Relaxed structures from a DFT study of Ti on Ta's site in LiTaO3 (R3c)

They can include metastable forms and reference structures, such as a clean host or a free molecule. Learned potentials proposed many of the starting structures, and made any amorphous part.

A periodic cell (Li16O48Ta15Ti, net moment 1 μB), relaxed in HSE06:
80
Lattice="5.1374 -8.8982 0 -5.1374 -8.8982 0 -5.1374 -2.9661 -9.201" pbc="T T T"
Li -5.146 -11.877 -9.199
Li -7.665 -7.421 -9.174
Li -2.559 -7.406 -9.177
Li -5.113 -2.983 -9.108
Ta -5.126 -14.844 -8.48
Ta -7.753 -10.391 -8.457
Ta -2.581 -10.372 -8.493
Ta -5.121 -5.9 -8.449
O -4.219 -19.515 -7.525
O -4.132 -16.141 -7.507
O -6.771 -15.066 -7.531
O -1.636 -15.053 -7.527
O -4.523 -13.304 -7.514
O -6.725 -11.695 -7.5
O -1.594 -11.704 -7.514
O -4.211 -10.598 -7.524
O -7.078 -8.853 -7.518
O -1.943 -8.863 -7.511
O -4.124 -7.238 -7.503
O -4.512 -4.397 -7.492
Li -2.586 -4.503 -6.962
Li -2.587 -13.376 -6.89
Li -5.142 -8.889 -6.885
Li 0.005 -8.951 -6.85
Ta -2.553 -16.326 -6.188
Ta -5.151 -11.849 -6.195
Ti -0.198 -11.84 -6.246
Ta -2.562 -7.42 -6.176
O -3.562 -17.611 -5.208
O -3.176 -14.776 -5.239
O -6.208 -13.137 -5.223
O -1.016 -13.12 -5.221
O -3.539 -12.084 -5.204
O -0.608 -10.357 -5.239
O -5.758 -10.316 -5.226
O -3.56 -8.722 -5.208
O -6.057 -7.624 -5.216
O -0.926 -7.636 -5.214
O -3.182 -5.858 -5.236
O -3.528 -3.072 -5.158
Li 0.01 -14.782 -4.643
Li -2.553 -10.395 -4.578
Li 0.048 -5.969 -4.559
Li -2.532 -19.204 -4.524
Ta -2.56 -13.352 -3.894
Ta -5.122 -8.894 -3.875
Ta 0.003 -8.928 -3.889
Ta -2.527 -4.508 -3.834
O -1.631 -18.023 -2.929
O -1.551 -14.653 -2.92
O -4.204 -13.596 -2.939
O 0.937 -13.543 -2.94
O -1.95 -11.82 -2.917
O -4.129 -10.202 -2.908
O 1.029 -10.23 -2.931
O -1.627 -9.13 -2.921
O -4.49 -7.365 -2.917
O 0.63 -7.393 -2.922
O -1.561 -5.803 -2.896
O -1.925 -2.947 -2.902
Li -0.007 -11.869 -2.281
Li 2.565 -7.434 -2.312
Li 0.023 -2.995 -2.255
Li -2.559 -7.46 -2.239
Ta 0.005 -14.844 -1.584
Ta -2.561 -10.389 -1.58
Ta 2.583 -10.396 -1.573
Ta 0.012 -5.953 -1.556
O -0.994 -16.137 -0.608
O -0.615 -13.301 -0.631
O -3.566 -11.683 -0.603
O 1.576 -11.691 -0.606
O -0.925 -10.604 -0.618
O 1.949 -8.856 -0.627
O -3.179 -8.845 -0.628
O -0.985 -7.242 -0.602
O -3.495 -6.143 -0.619
O 1.666 -6.146 -0.615
O -0.598 -4.411 -0.627
O -0.922 -1.7 -0.609

A periodic cell (Li16O48Ta15Ti, charge -1), relaxed in HSE06:
80
Lattice="5.1374 -8.8982 0 -5.1374 -8.8982 0 -5.1374 -2.9661 -9.201" pbc="T T T"
Li -5.145 -11.839 -9.185
Li -7.672 -7.42 -9.189
Li -2.58 -7.44 -9.188
Li 0.003 -11.862 -9.025
Ta -5.138 -14.832 -8.475
Ta -7.738 -10.388 -8.463
Ta -2.549 -10.407 -8.462
Ta -5.126 -5.904 -8.463
O -4.19 -19.515 -7.512
O -4.14 -16.142 -7.51
O -1.638 -15.054 -7.526
O -6.771 -15.033 -7.514
O -4.493 -13.306 -7.517
O -6.69 -11.687 -7.523
O -1.551 -11.666 -7.506
O -4.206 -10.596 -7.521
O -7.073 -8.851 -7.524
O -1.941 -8.844 -7.531
O -4.129 -7.241 -7.517
O -4.529 -4.406 -7.512
Li -2.488 -13.316 -6.857
Li -0.009 -8.981 -6.857
Li -5.137 -8.899 -6.902
Li -2.631 -4.403 -6.858
Ta -2.567 -16.315 -6.187
Ta -5.136 -11.869 -6.187
Ta -2.565 -7.421 -6.187
Ti 0.001 -11.87 -6.121
O -3.558 -17.619 -5.213
O -3.188 -14.785 -5.226
O -6.141 -13.169 -5.222
O -1.012 -13.141 -5.224
O -3.509 -12.068 -5.211
O -5.765 -10.335 -5.224
O -0.594 -10.344 -5.223
O -3.569 -8.726 -5.218
O -6.067 -7.628 -5.217
O -0.934 -7.636 -5.221
O -3.197 -5.899 -5.218
O -3.523 -3.204 -5.219
Li -0.003 -14.795 -4.611
Li -2.531 -10.393 -4.603
Li 2.544 -10.406 -4.609
Li 0.004 -5.933 -4.54
Ta -2.54 -13.338 -3.904
Ta -5.138 -8.9 -3.883
Ta -0.007 -8.932 -3.906
Ta -2.593 -4.429 -3.906
O -1.631 -18.006 -2.914
O -1.552 -14.653 -2.921
O -4.186 -13.57 -2.937
O 0.934 -13.565 -2.91
O -1.935 -11.818 -2.912
O -4.135 -10.207 -2.913
O 1.01 -10.205 -2.907
O -1.639 -9.122 -2.923
O -4.499 -7.376 -2.918
O 0.618 -7.38 -2.94
O -1.563 -5.738 -2.934
O -1.939 -2.913 -2.927
Li 0.002 -11.866 -2.285
Li -2.542 -7.398 -2.268
Li 2.542 -7.402 -2.268
Li 0.003 -2.996 -2.269
Ta 0.001 -14.841 -1.581
Ta -2.57 -10.38 -1.581
Ta 2.576 -10.386 -1.581
Ta 0.001 -5.938 -1.592
O -1.001 -16.139 -0.614
O -0.624 -13.304 -0.62
O -3.568 -11.69 -0.614
O 1.568 -11.689 -0.615
O -0.933 -10.595 -0.613
O -3.194 -8.855 -0.617
O 1.943 -8.856 -0.618
O -1.012 -7.235 -0.635
O 1.636 -6.159 -0.634
O -3.502 -6.146 -0.614
O -0.615 -4.401 -0.639
O -0.933 -1.696 -0.612

A periodic cell (Li16O48Ta15Ti, charge -2, net moment 1 μB), relaxed in HSE06:
80
Lattice="5.1374 -8.8982 0 -5.1374 -8.8982 0 -5.1374 -2.9661 -9.201" pbc="T T T"
Li -5.147 -11.829 -9.198
Li -7.662 -7.415 -9.192
Li -2.58 -7.442 -9.198
Li 0.016 -11.869 -9.027
Ta -5.137 -14.833 -8.476
Ta -7.717 -10.377 -8.487
Ta -2.555 -10.403 -8.471
Ta -5.119 -5.928 -8.482
O -4.18 -19.456 -7.561
O -4.146 -16.147 -7.509
O -1.645 -15.059 -7.522
O -6.774 -15.032 -7.516
O -4.492 -13.31 -7.515
O -6.687 -11.683 -7.522
O -1.564 -11.678 -7.53
O -4.205 -10.596 -7.517
O -7.062 -8.841 -7.516
O -1.939 -8.846 -7.524
O -4.128 -7.263 -7.518
O -4.5 -4.455 -7.542
Li -5.134 -8.905 -6.905
Li -2.624 -4.396 -6.858
Li -2.469 -13.323 -6.846
Li -0.013 -8.98 -6.844
Ta -2.568 -16.313 -6.189
Ta -5.133 -11.878 -6.183
Ti 0.046 -11.855 -6.207
Ta -2.563 -7.415 -6.183
O -3.553 -17.619 -5.203
O -3.216 -14.798 -5.221
O -6.124 -13.18 -5.219
O -1.061 -13.192 -5.157
O -3.516 -12.062 -5.203
O -5.767 -10.334 -5.221
O -0.648 -10.255 -5.18
O -3.569 -8.726 -5.211
O -6.067 -7.625 -5.212
O -0.939 -7.598 -5.214
O -3.21 -5.903 -5.216
O -3.455 -3.207 -5.21
Li -0.008 -14.792 -4.616
Li -2.534 -10.395 -4.601
Li 2.547 -10.405 -4.618
Li 0.008 -5.93 -4.517
Ta -2.5 -13.356 -3.925
Ta -0.032 -8.961 -3.928
Ta -5.139 -8.901 -3.882
Ta -2.602 -4.412 -3.914
O -1.634 -18.002 -2.914
O -1.563 -14.677 -2.888
O -4.206 -13.57 -2.93
O 0.925 -13.56 -2.909
O -1.951 -11.817 -2.886
O -4.149 -10.207 -2.904
O 1.007 -10.209 -2.899
O -1.655 -9.108 -2.888
O -4.498 -7.379 -2.913
O 0.614 -7.369 -2.934
O -1.572 -5.74 -2.936
O -1.932 -2.914 -2.908
Li -0.006 -11.866 -2.294
Li -2.533 -7.391 -2.266
Li 2.525 -7.41 -2.272
Li 0.011 -3.012 -2.272
Ta 0 -14.843 -1.584
Ta -2.565 -10.379 -1.588
Ta 2.575 -10.385 -1.585
Ta 0.017 -5.934 -1.635
O -0.991 -16.139 -0.605
O -0.624 -13.304 -0.615
O -3.569 -11.698 -0.618
O 1.567 -11.689 -0.609
O -0.933 -10.594 -0.605
O -3.199 -8.856 -0.611
O 1.939 -8.855 -0.623
O -1.009 -7.233 -0.639
O 1.639 -6.158 -0.63
O -3.492 -6.13 -0.629
O -0.626 -4.407 -0.641
O -0.938 -1.697 -0.611

A periodic cell (Li16O48Ta15Ti, net moment 1 μB), relaxed in HSE06:
80
Lattice="5.1374 -8.8982 0 -5.1374 -8.8982 0 -5.1374 -2.9661 -9.201" pbc="T T T"
Li -5.122 -11.879 -9.179
Li -7.692 -7.4 -9.195
Li -2.583 -7.448 -9.173
Li -0.004 -11.884 -9.095
Ta -5.156 -14.842 -8.484
Ta -7.692 -10.382 -8.497
Ta -2.547 -10.419 -8.451
Ta -5.115 -5.896 -8.462
O -4.2 -19.471 -7.529
O -4.128 -16.12 -7.503
O -6.778 -15.04 -7.515
O -1.63 -15.03 -7.521
O -4.52 -13.297 -7.531
O -6.706 -11.679 -7.505
O -1.559 -11.692 -7.479
O -4.203 -10.605 -7.51
O -7.068 -8.846 -7.531
O -1.941 -8.849 -7.529
O -4.129 -7.238 -7.513
O -4.522 -4.383 -7.529
Li -2.602 -13.333 -7.009
Li -5.122 -8.902 -6.888
Li -0.011 -8.893 -6.866
Li -2.62 -4.432 -6.855
Ta -2.543 -16.319 -6.199
Ta -5.135 -11.876 -6.179
Ti 0.118 -11.713 -6.248
Ta -2.574 -7.43 -6.187
O -3.557 -17.594 -5.214
O -3.113 -14.738 -5.239
O -6.151 -13.168 -5.214
O -0.888 -13.196 -5.153
O -3.491 -12.097 -5.213
O -5.764 -10.343 -5.218
O -0.579 -10.345 -5.239
O -3.567 -8.735 -5.215
O -6.054 -7.644 -5.227
O -0.931 -7.639 -5.23
O -3.19 -5.898 -5.217
O -3.543 -3.192 -5.233
Li -2.519 -10.409 -4.633
Li 2.554 -10.394 -4.577
Li -5.091 -5.996 -4.574
Li -0.026 -5.952 -4.565
Ta -5.142 -8.918 -3.88
Ta -0.004 -8.91 -3.895
Ta -2.6 -4.448 -3.89
Ta -2.636 -13.359 -3.836
O -1.634 -18.012 -2.917
O -1.599 -14.652 -2.887
O 0.905 -13.566 -2.925
O -4.245 -13.549 -2.908
O -1.918 -11.833 -2.942
O -4.134 -10.216 -2.912
O 1.009 -10.195 -2.912
O -1.639 -9.126 -2.931
O -4.521 -7.369 -2.929
O 0.611 -7.357 -2.941
O -1.582 -5.743 -2.913
O -1.957 -2.916 -2.932
Li 0.005 -11.859 -2.276
Li -2.575 -7.413 -2.307
Li 2.539 -7.423 -2.253
Li -0.038 -2.963 -2.236
Ta -0.012 -14.846 -1.579
Ta -2.571 -10.386 -1.591
Ta 2.568 -10.39 -1.584
Ta -0.015 -5.943 -1.557
O -1 -16.148 -0.603
O -0.627 -13.312 -0.609
O -3.568 -11.698 -0.625
O 1.559 -11.687 -0.618
O -0.934 -10.606 -0.627
O -3.188 -8.863 -0.617
O 1.949 -8.859 -0.611
O -1.011 -7.267 -0.617
O -3.504 -6.154 -0.623
O 1.62 -6.166 -0.62
O -0.629 -4.413 -0.617
O -0.931 -1.71 -0.627

A periodic cell (Li16O48Ta15Ti, charge +3), relaxed in DD-RSH-CAM:
80
Lattice="5.1374 -8.8982 0 -5.1374 -8.8982 0 -5.1374 -2.9661 -9.201" pbc="T T T"
Li -2.68 -16.345 -9.167
Li -5.12 -11.919 -9.132
Li -2.541 -7.385 -9.119
Ta -5.199 -6.104 -8.572
Ta -5.153 -14.824 -8.48
Ta -2.6 -10.371 -8.494
Ta -7.688 -10.343 -8.469
O -4.238 -19.247 -7.491
O -4.067 -16.031 -7.472
O -6.754 -15.107 -7.491
O -4.592 -13.272 -7.501
O -1.608 -11.699 -7.473
O -4.209 -10.626 -7.495
O -1.935 -8.89 -7.505
O -7.088 -8.808 -7.508
O -4.124 -7.252 -7.493
O -1.57 -14.968 -7.431
O -6.761 -11.628 -7.431
O -4.414 -4.45 -7.343
Li -2.674 -13.357 -7.02
Li -5.128 -17.52 -6.886
Li -7.55 -13.388 -6.916
Li -5.144 -8.915 -6.855
Ti -0.124 -11.365 -6.466
Ta -5.147 -11.84 -6.164
Ta -2.583 -7.475 -6.176
Ta -2.514 -16.287 -6.15
O 0.284 -13.297 -6.002
O -3.932 -3.524 -5.404
O -3.565 -17.522 -5.162
O -3.078 -14.691 -5.181
O -6.224 -13.139 -5.212
O -3.502 -12.133 -5.176
O -5.753 -10.332 -5.18
O -0.664 -10.308 -5.166
O -3.566 -8.759 -5.183
O -0.91 -7.662 -5.234
O -6.041 -7.645 -5.183
O -3.108 -5.98 -5.133
Li -5.155 -14.866 -4.916
Li -2.571 -10.422 -4.539
Li -2.473 -19.06 -4.404
Li -5.011 -6.119 -4.445
Ta -5.11 -8.915 -3.867
Ta -0.028 -8.873 -3.863
Ta -2.538 -4.577 -3.807
Ta -2.801 -13.345 -3.719
O -2.054 -2.92 -2.999
O -1.601 -18.055 -2.879
O -1.574 -14.567 -2.94
O 0.904 -13.607 -2.945
O -1.983 -11.818 -2.923
O 1.017 -10.166 -2.929
O -1.622 -9.108 -2.864
O -4.551 -7.38 -2.884
O 0.62 -7.337 -2.873
O -4.338 -13.493 -2.778
O -4.127 -10.185 -2.842
O -1.598 -5.793 -2.806
Li -0.017 -11.867 -2.358
Li -2.497 -16.346 -2.339
Li -2.653 -7.456 -2.257
Li -0.123 -2.852 -2.335
Ta -0.019 -14.804 -1.561
Ta 2.518 -10.403 -1.567
Ta -2.559 -10.367 -1.538
Ta -0.007 -6.054 -1.534
O -1.065 -16.128 -0.659
O -0.626 -13.302 -0.582
O 1.539 -11.698 -0.606
O -0.943 -10.6 -0.585
Li -5.181 -8.914 -0.628
O 1.948 -8.878 -0.591
O -3.203 -8.842 -0.571
O -3.522 -6.163 -0.616
O 1.605 -6.141 -0.563
O -0.946 -1.778 -0.645
O -3.588 -11.626 -0.51
O -1.009 -7.279 -0.539
O -0.684 -4.483 -0.533

A periodic cell (Li16O48Ta15Ti, charge +2, net moment 1 μB), relaxed in DD-RSH-CAM:
80
Lattice="5.1374 -8.8982 0 -5.1374 -8.8982 0 -5.1374 -2.9661 -9.201" pbc="T T T"
Li -2.715 -16.338 -9.159
Li -5.094 -11.921 -9.148
Li -2.545 -7.44 -9.143
Ta -5.25 -6.194 -8.655
Ta -5.165 -14.822 -8.471
Ta -7.654 -10.372 -8.482
Ta -2.525 -10.388 -8.438
O -1.665 -15.09 -7.56
O -4.177 -19.4 -7.502
O -4.129 -16.087 -7.486
O -6.772 -15.039 -7.494
O -4.53 -13.278 -7.53
O -6.679 -11.652 -7.472
O -1.468 -11.604 -7.48
O -4.16 -10.611 -7.478
O -7.088 -8.85 -7.508
O -1.953 -8.805 -7.534
O -4.154 -7.231 -7.512
O -4.733 -4.523 -7.181
Li -2.595 -13.329 -7.081
Li -5.163 -17.635 -6.922
Li -5.129 -8.921 -6.816
Li -7.515 -13.341 -6.726
Ta -2.558 -16.301 -6.165
Ta -5.094 -11.857 -6.177
Ti 0.186 -11.494 -6.211
Ta -2.587 -7.417 -6.175
O -0.269 -13.489 -6.093
O -3.597 -17.565 -5.197
O -3.059 -14.711 -5.199
O -6.129 -13.137 -5.209
O -3.425 -12.133 -5.212
O -5.705 -10.346 -5.193
O -3.582 -8.695 -5.195
O -6.075 -7.668 -5.208
O -0.958 -7.658 -5.208
O -3.149 -5.859 -5.223
O -3.506 -3.119 -5.216
O -0.634 -10.336 -5.14
Li -0.124 -5.968 -4.684
Li -2.573 -10.4 -4.568
Li -2.539 -19.253 -4.545
Li -5.029 -6.126 -4.497
Ta -5.145 -8.912 -3.864
Ta -0.025 -8.915 -3.874
Ta -2.586 -4.411 -3.878
Ta -2.769 -13.347 -3.748
O -1.545 -14.566 -2.97
O -1.615 -18.035 -2.886
O 0.924 -13.556 -2.934
O -1.978 -11.831 -2.922
O -4.12 -10.19 -2.888
O 1.012 -10.148 -2.871
O -1.629 -9.114 -2.864
O -4.541 -7.348 -2.935
O 0.634 -7.335 -2.939
O -1.57 -5.731 -2.925
O -1.959 -2.901 -2.898
O -4.304 -13.496 -2.809
Li -5.212 -11.757 -2.372
Li -2.63 -7.386 -2.366
Li -2.507 -16.331 -2.264
Li -0.027 -11.848 -2.273
Ta 0.004 -14.804 -1.585
Ta 2.549 -10.383 -1.553
Ta -0.016 -6.082 -1.608
Ta -2.59 -10.363 -1.543
O -1.052 -16.085 -0.656
O -0.606 -13.293 -0.604
O 1.539 -11.668 -0.602
O -0.962 -10.615 -0.603
O 1.988 -8.855 -0.568
O -1.021 -7.314 -0.613
O -3.516 -6.182 -0.626
O 1.572 -6.154 -0.607
O -0.748 -4.52 -0.61
O -0.938 -1.738 -0.564
O -3.628 -11.661 -0.547
O -3.23 -8.89 -0.537
Li -0.079 -17.734 -0.118

A periodic cell (Li16O48Ta15Ti, charge +1), relaxed in DD-RSH-CAM:
80
Lattice="5.1374 -8.8982 0 -5.1374 -8.8982 0 -5.1374 -2.9661 -9.201" pbc="T T T"
Li -2.655 -16.324 -9.166
Li -5.1 -11.906 -9.16
Li -0.081 -11.788 -9.198
Li -2.552 -7.433 -9.153
Ta -5.228 -6.108 -8.572
Ta -5.156 -14.825 -8.465
Ta -7.679 -10.392 -8.472
Ta -2.548 -10.372 -8.463
O -1.696 -15.125 -7.569
O -4.182 -19.494 -7.522
O -4.151 -16.115 -7.484
O -6.774 -15.037 -7.501
O -4.507 -13.289 -7.53
O -6.674 -11.673 -7.482
O -1.488 -11.564 -7.535
O -4.182 -10.607 -7.498
O -7.11 -8.873 -7.499
O -1.956 -8.795 -7.548
O -4.153 -7.241 -7.495
O -4.741 -4.532 -7.179
Li -2.422 -13.287 -6.961
Li -5.169 -17.721 -6.914
Li -5.139 -8.927 -6.836
Li -2.525 -4.453 -6.749
Ta -2.574 -16.31 -6.166
Ta -5.097 -11.875 -6.189
Ti 0.174 -11.625 -6.189
Ta -2.577 -7.42 -6.18
O -0.433 -13.439 -6.001
O -3.598 -17.59 -5.198
O -3.103 -14.741 -5.186
O -6.107 -13.147 -5.197
O -3.405 -12.136 -5.237
O -5.69 -10.351 -5.203
O -3.575 -8.7 -5.199
O -6.083 -7.674 -5.223
O -0.949 -7.679 -5.215
O -3.119 -5.865 -5.216
O -3.45 -3.122 -5.203
O -0.614 -10.376 -5.14
Li -7.665 -10.358 -4.562
Li -2.554 -10.404 -4.594
Li -5.057 -5.997 -4.647
Li -0.113 -5.988 -4.645
Ta -5.14 -8.901 -3.869
Ta -0.017 -8.93 -3.88
Ta -2.579 -4.397 -3.883
Ta -2.764 -13.341 -3.77
O -1.538 -14.559 -2.989
O -1.618 -18.031 -2.902
O 0.936 -13.543 -2.934
O -1.979 -11.83 -2.92
O -4.124 -10.187 -2.887
O 1.015 -10.163 -2.874
O -1.63 -9.124 -2.88
O -4.531 -7.344 -2.943
O 0.604 -7.337 -2.934
O -1.564 -5.722 -2.907
O -1.946 -2.899 -2.887
O -4.294 -13.49 -2.828
Li -2.532 -16.316 -2.268
Li -0.02 -11.849 -2.26
Li -2.617 -7.392 -2.348
Li -0.072 -2.868 -2.297
Ta 0.006 -14.805 -1.601
Ta -2.582 -10.366 -1.553
Ta 2.556 -10.375 -1.551
Ta -0.034 -6.044 -1.591
O -1.055 -16.077 -0.677
O -0.599 -13.286 -0.62
O 1.544 -11.667 -0.602
O -0.956 -10.614 -0.606
O -3.214 -8.875 -0.57
O 1.968 -8.837 -0.602
O -1.023 -7.293 -0.604
O -3.517 -6.18 -0.622
O 1.583 -6.133 -0.634
O -0.689 -4.467 -0.588
O -0.945 -1.717 -0.567
O -3.62 -11.635 -0.529

A periodic cell (Li16O48Ta15Ti, net moment 1 μB), relaxed in DD-RSH-CAM:
80
Lattice="5.1374 -8.8982 0 -5.1374 -8.8982 0 -5.1374 -2.9661 -9.201" pbc="T T T"
Li -7.695 -16.304 -9.184
Li -7.665 -7.42 -9.178
Li 0.021 -11.879 -9.106
Ta -5.124 -14.842 -8.481
Ta -7.755 -10.391 -8.46
Ta -2.584 -10.37 -8.496
Ta -5.122 -5.897 -8.454
O -4.214 -19.534 -7.525
O -4.125 -16.122 -7.507
O -6.758 -15.08 -7.528
O -1.622 -15.068 -7.522
O -4.539 -13.306 -7.509
O -6.723 -11.678 -7.5
O -1.585 -11.683 -7.516
O -4.201 -10.613 -7.521
O -7.098 -8.859 -7.515
O -1.964 -8.863 -7.508
O -4.118 -7.218 -7.498
O -4.533 -4.398 -7.487
Li -7.724 -13.404 -6.975
Li -2.571 -13.373 -6.887
Li 0.002 -8.957 -6.856
Li -5.144 -8.889 -6.888
Ti -0.202 -11.832 -6.264
Ta -2.558 -16.327 -6.189
Ta -5.157 -11.851 -6.192
Ta -2.559 -7.417 -6.178
O -3.569 -17.597 -5.204
O -3.159 -14.782 -5.233
O -6.219 -13.119 -5.218
O -1.022 -13.098 -5.229
O -3.551 -12.097 -5.201
O -0.593 -10.357 -5.242
O -5.742 -10.318 -5.222
O -3.568 -8.7 -5.206
O -6.069 -7.637 -5.213
O -0.939 -7.648 -5.21
O -3.166 -5.855 -5.234
O -3.545 -3.075 -5.155
Li 0.008 -14.78 -4.652
Li -2.553 -10.393 -4.587
Li 0.05 -5.971 -4.56
Li -2.531 -19.204 -4.538
Ta -2.549 -13.346 -3.9
Ta -5.122 -8.895 -3.877
Ta 0.002 -8.936 -3.897
Ta -2.515 -4.516 -3.829
O -1.621 -18.039 -2.927
O -1.539 -14.636 -2.919
O -4.189 -13.611 -2.936
O 0.955 -13.558 -2.937
O -1.966 -11.822 -2.91
O -4.122 -10.187 -2.908
O 1.033 -10.216 -2.927
O -1.615 -9.146 -2.921
O -4.509 -7.372 -2.913
O 0.61 -7.399 -2.916
O -1.551 -5.793 -2.89
O -1.943 -2.954 -2.897
Li -0.006 -11.871 -2.279
Li 2.563 -7.434 -2.317
Li 0.025 -2.998 -2.261
Li -2.557 -7.464 -2.246
Ta 0.005 -14.845 -1.586
Ta -2.561 -10.387 -1.583
Ta 2.582 -10.396 -1.577
Ta 0.019 -5.954 -1.558
O -1.006 -16.117 -0.607
O -0.595 -13.304 -0.628
O -3.573 -11.665 -0.6
O 1.57 -11.673 -0.603
O -0.935 -10.619 -0.616
O -3.16 -8.851 -0.625
O 1.965 -8.859 -0.623
O -0.993 -7.224 -0.6
O -3.505 -6.158 -0.617
O 1.656 -6.16 -0.611
O -0.58 -4.416 -0.622
O -0.937 -1.714 -0.606
Li -0.014 -8.908 -0.004

A periodic cell (Li16O48Ta15Ti, charge -1), relaxed in DD-RSH-CAM:
80
Lattice="5.1374 -8.8982 0 -5.1374 -8.8982 0 -5.1374 -2.9661 -9.201" pbc="T T T"
Li -5.145 -11.838 -9.193
Li -7.671 -7.42 -9.196
Li -2.581 -7.441 -9.196
Li 0.002 -11.862 -9.032
Ta -5.138 -14.832 -8.476
Ta -7.737 -10.388 -8.464
Ta -2.548 -10.406 -8.463
Ta -5.127 -5.904 -8.464
O -4.178 -19.53 -7.51
O -4.133 -16.125 -7.507
O -1.625 -15.068 -7.522
O -6.759 -15.048 -7.511
O -4.512 -13.31 -7.513
O -6.684 -11.669 -7.519
O -1.544 -11.649 -7.504
O -4.193 -10.61 -7.517
O -7.091 -8.855 -7.52
O -1.959 -8.848 -7.526
O -4.124 -7.224 -7.513
O -4.548 -4.409 -7.509
Li -2.486 -13.315 -6.864
Li -0.01 -8.983 -6.864
Li -5.137 -8.899 -6.909
Li -2.633 -4.402 -6.865
Ta -2.567 -16.315 -6.187
Ta -5.137 -11.869 -6.187
Ta -2.565 -7.42 -6.187
Ti 0.001 -11.869 -6.126
O -3.563 -17.602 -5.211
O -3.17 -14.788 -5.223
O -6.148 -13.151 -5.219
O -1.016 -13.121 -5.221
O -3.521 -12.081 -5.208
O -5.748 -10.339 -5.22
O -0.575 -10.35 -5.219
O -3.575 -8.709 -5.215
O -0.946 -7.651 -5.218
O -6.079 -7.641 -5.214
O -3.18 -5.903 -5.215
O -3.538 -3.218 -5.216
Li -0.004 -14.793 -4.62
Li -2.53 -10.393 -4.612
Li 2.542 -10.408 -4.617
Li 0.004 -5.933 -4.548
Ta -2.537 -13.336 -3.908
Ta -5.138 -8.9 -3.884
Ta -0.006 -8.935 -3.91
Ta -2.595 -4.427 -3.909
O -1.619 -18.02 -2.911
O -1.546 -14.636 -2.918
O -4.172 -13.583 -2.935
O 0.946 -13.578 -2.906
O -1.953 -11.821 -2.908
O -4.129 -10.19 -2.91
O 1.016 -10.188 -2.903
O -1.626 -9.136 -2.92
O -4.518 -7.379 -2.914
O 0.6 -7.385 -2.937
O -1.558 -5.72 -2.933
O -1.958 -2.917 -2.923
Li 0.002 -11.866 -2.293
Li -2.542 -7.398 -2.276
Li 2.542 -7.402 -2.276
Li 0.003 -2.997 -2.277
Ta 0.002 -14.839 -1.583
Ta -2.569 -10.38 -1.582
Ta 2.575 -10.385 -1.583
Ta 0.001 -5.937 -1.597
O -1.007 -16.12 -0.611
O -0.606 -13.308 -0.616
O -3.575 -11.672 -0.611
O 1.562 -11.672 -0.612
O -0.945 -10.609 -0.61
O -3.175 -8.86 -0.614
O 1.961 -8.859 -0.614
O -1.017 -7.216 -0.633
O -3.514 -6.16 -0.61
O 1.623 -6.172 -0.632
O -0.598 -4.406 -0.636
O -0.946 -1.711 -0.609

A periodic cell (Li16O48Ta15Ti, charge -2, net moment 1 μB), relaxed in DD-RSH-CAM:
80
Lattice="5.1374 -8.8982 0 -5.1374 -8.8982 0 -5.1374 -2.9661 -9.201" pbc="T T T"
Li 0.018 -11.869 -9.038
Ta -5.138 -14.834 -8.471
Ta -7.718 -10.376 -8.481
Ta -2.554 -10.401 -8.465
Ta -5.118 -5.928 -8.479
O -4.178 -19.466 -7.562
O -4.503 -4.448 -7.553
O -4.135 -16.128 -7.506
O -6.765 -15.051 -7.511
O -1.63 -15.072 -7.518
O -4.513 -13.308 -7.511
O -6.679 -11.666 -7.514
O -1.554 -11.668 -7.53
O -4.195 -10.61 -7.513
O -7.076 -8.843 -7.517
O -1.956 -8.846 -7.518
O -4.121 -7.249 -7.515
Li -2.464 -13.325 -6.851
Li -5.135 -8.905 -6.914
Li -2.627 -4.392 -6.863
Li -0.015 -8.985 -6.85
Ta -2.57 -16.314 -6.185
Ta -5.133 -11.876 -6.179
Ti 0.04 -11.857 -6.215
Ta -2.564 -7.413 -6.179
O -3.561 -17.607 -5.206
O -3.203 -14.804 -5.215
O -6.135 -13.164 -5.214
O -1.066 -13.197 -5.167
O -3.522 -12.075 -5.202
O -5.749 -10.336 -5.217
O -0.639 -10.257 -5.179
O -3.577 -8.709 -5.207
O -6.078 -7.64 -5.205
O -0.951 -7.607 -5.208
O -3.197 -5.899 -5.216
O -3.467 -3.217 -5.203
Li -0.01 -14.792 -4.627
Li -2.529 -10.394 -4.615
Li -2.592 -1.509 -4.629
Li 0.007 -5.93 -4.521
Ta -2.494 -13.352 -3.927
Ta -0.034 -8.966 -3.928
Ta -5.139 -8.902 -3.882
Ta -2.607 -4.411 -3.912
O -1.625 -18.019 -2.909
O -1.559 -14.658 -2.878
O -4.197 -13.584 -2.933
O 0.931 -13.575 -2.907
O -1.96 -11.817 -2.894
O -4.138 -10.19 -2.906
O 1.016 -10.195 -2.894
O -1.641 -9.118 -2.881
O -4.518 -7.377 -2.911
O 0.6 -7.367 -2.933
O -1.564 -5.727 -2.934
O -1.951 -2.916 -2.904
Li -0.004 -11.866 -2.303
Li -2.531 -7.39 -2.275
Li 2.522 -7.408 -2.28
Li 0.012 -3.016 -2.284
Ta 0 -14.84 -1.578
Ta -2.565 -10.38 -1.585
Ta 2.573 -10.385 -1.58
Ta 0.018 -5.932 -1.635
O -1.001 -16.121 -0.6
O -0.606 -13.303 -0.611
O -3.577 -11.689 -0.624
O 1.557 -11.672 -0.605
O -0.942 -10.612 -0.6
O -3.178 -8.859 -0.609
O 1.956 -8.851 -0.619
O -1.018 -7.219 -0.638
O 1.633 -6.176 -0.623
O -3.497 -6.144 -0.63
O -0.607 -4.404 -0.64
O -0.95 -1.715 -0.609
Li -0.012 -8.862 -0.005
Li 2.556 -4.48 -0.005
Li -2.52 -4.448 -0.001
